Crystal record: CsRbSrTe2O8 (R3m)

CsRbSrTe2O8 was derived from Rb2SrSe2O8 (R-3m) by replacing 50% of the Rb by Cs in an ordered pattern, then replacing Se by Te.

Method
We optimised the atoms and lattice with plane-wave r2SCAN in our DFT code, keeping the symmetry. We then ran the hybrid HSE06 (VASP) on the result. For comparison we relaxed it with PBEsol (our DFT code).

Computing times, on virtual CPUs of a shared AMD EPYC server
Method | k-points | One run
r2SCAN (our DFT code) | 6×6×6 | 1.7 min on 1 CPU
PBEsol (our DFT code) | 6×6×6 | 65 s on 1 CPU
r2SCAN+D3(BJ) (our DFT code) | 6×6×6 | 54 s on 1 CPU
TASK (VASP) | 6×6×6 | not given
HSE06 (VASP) | 3×3×3 | not given
HISS (our DFT code) | 3×3×3 | 79 s on 1 CPU
HSE06+BSE (VASP) | 4×4×4 | not given
One run is the wall time to compute the 13-atom cell from scratch, at fixed geometry with those k-points, plus any analysis of its bands, orbitals and charges, which differs between methods. The time of a method with +BSE in its name includes its semilocal bands and screening, but not the run whose gap it borrows.

A machine-learned potential finds that this structure, once disturbed, distorts and gains at least 20 meV per atom. Spin-orbit coupling is left out of the properties listed below, though the crystal holds Te.

Structure
The crystal is trigonal (R3m). Its primitive cell in POSCAR format:
CsRbSrTe2O8
1.0
-6.1001 0 0
3.05 -5.2828 0
3.05 1.7609 7.5897
O Te Cs Rb Sr
8 2 1 1 1
Direct
0.6292 0.3146 0.9438
0.3722 0.6861 0.0583
0.9982 0.7449 0.7431
0.0023 0.2554 0.2577
0.9982 0.2533 0.7431
0.0023 0.7469 0.2577
0.4898 0.7449 0.7431
0.5108 0.2554 0.2577
0.7878 0.3939 0.1817
0.2132 0.6066 0.8199
0.3866 0.1933 0.58
0.6095 0.8048 0.4143
0.9997 0.9999 0.9996

Properties
Method | Band gap (eV) | Formation energy (eV/atom) | Volume per atom (Å³) | Harmonic-mean electron mass (m_e)
r2SCAN | 3.47 | −1.663 | 18.81 | 0.508
HSE06 | 4.64 | n/a | n/a | n/a
PBEsol | 2.70 | −1.554 | 18.55 | 0.466

In r2SCAN the gap is direct; the valence edge is mainly O p. TASK in the program VASP disagrees on the harmonic-mean electron mass, giving 0.683 m_e. Excitons were added by the Bethe-Salpeter equation (HSE06+BSE, in VASP), on PBEsol bands moved rigidly to the gap of HSE06. In tests, such excitons' binding energies lay up to 35% above those of published calculations. The ions are held still. In a polar crystal their screening weakens the real binding, at times severalfold if it is well under 1 eV. The equation's k-mesh and limited bands can put its refractive index 5% off, or 10% near the absorption edge. HSE06's gap is often 1 to 3 eV too narrow in a wide-gap crystal, and about 1 eV in a thin film, which puts the excitons too low by as much, and an index up to 15% too high. In HSE06+BSE, the lowest direct exciton's binding energy is 1.74 eV, the lowest bright exciton's energy is 3.62 eV and the mean refractive index at 589 nm is 1.83. The binding energy counts from the smallest direct gap, and that exciton is dark or weak.

Stability
At 0 K, r2SCAN finds it unstable, with imaginary vibration at the zone centre (down to 63i cm⁻¹).